Relaxed structures: HfZr3O8

In HfZr3O8, every O atom was replaced by S or Se. Each began in the structure of HfZr3O8, and the atoms and the lattice relaxed within its symmetry.

HfZr3Se8 (Pmm2), unstable to distortion according to a learned potential, relaxed in PBEsol (VASP):
{"group": "Pmm2", "cell": {"a": 4.587, "b": 9.162, "c": 6.62}, "sites": [["Hf", "1b", 0, 0.5, 0], ["Se", "1c", 0.5, 0, 0.2071], ["Se", "1c", 0.5, 0, 0.7066], ["Se", "1d", 0.5, 0.5, 0.2034], ["Se", "1d", 0.5, 0.5, 0.7077], ["Se", "2g", 0, 0.2517, 0.7945], ["Se", "2g", 0, 0.2526, 0.293], ["Zr", "1a", 0, 0, 0.0004], ["Zr", "2h", 0.5, 0.2508, 0.4999]]}
